Trigonal Mg7S2Se2Te3 from first principles

Mg7S2Se2Te3 was built from Hg7S2Se2Te3 (R3m; itself made from HgTe by substitution) by replacing Hg by Mg.

We optimised the atoms and lattice with plane-wave r2SCAN in VASP, keeping the symmetry. We then ran the hybrid HSE06 (VASP) on the result. For comparison we relaxed it with PBEsol (VASP).

Computing times, on virtual CPUs of a shared Intel Xeon server
Method | k-points | One run
r2SCAN (VASP) | 7×7×7 | 5.7 min on 6 CPUs
PBEsol (VASP) | 7×7×7 | 3.5 min on 2 CPUs
HSE06 (VASP) | 4×4×4 | 6.6 min on 16 CPUs
One run is the wall time to compute the 14-atom cell from scratch, at fixed geometry with those k-points, plus any analysis of its bands, orbitals and charges, which differs between methods.

Spin-orbit coupling is left out of the properties listed below, though the crystal holds Te. The formation energy's elemental references include the S8 molecule.

The crystal is trigonal (R3m). Its primitive cell in POSCAR format:
Mg7S2Se2Te3
1.0
2.1453 3.7157 0
-2.1453 3.7157 0
0 -2.4771 24.6856
S Se Te Mg
2 2 3 7
Direct
0.9668 0.9668 0.9005
0.1071 0.1071 0.3213
0.8176 0.8176 0.4529
0.6774 0.6774 0.0322
0.2537 0.2537 0.761
0.5343 0.5343 0.6028
0.394 0.394 0.1819
0.9998 0.9998 0.9995
0.2913 0.2913 0.8739
0.5719 0.5719 0.7156
0.8524 0.8524 0.5571
0.1401 0.1401 0.4203
0.4316 0.4316 0.2947
0.7121 0.7121 0.1363

At 0 K, the machine-learned potential PET-OMat-S+D3(BJ) finds no imaginary vibration in a supercell of 56 atoms.

Property | r2SCAN | HSE06 | PBEsol
Band gap (eV) | 2.08 | 2.34 | 1.38
Formation energy (eV/atom) | −1.295 | n/a | −1.059
Volume per atom (Å³) | 28.11 | n/a | 27.93
Harmonic-mean electron mass (m_e) | 0.244 | n/a | 0.207
Harmonic-mean hole mass (m_e) | 0.55 | n/a | 0.50

In r2SCAN the gap is direct; the valence edge is mainly Te p.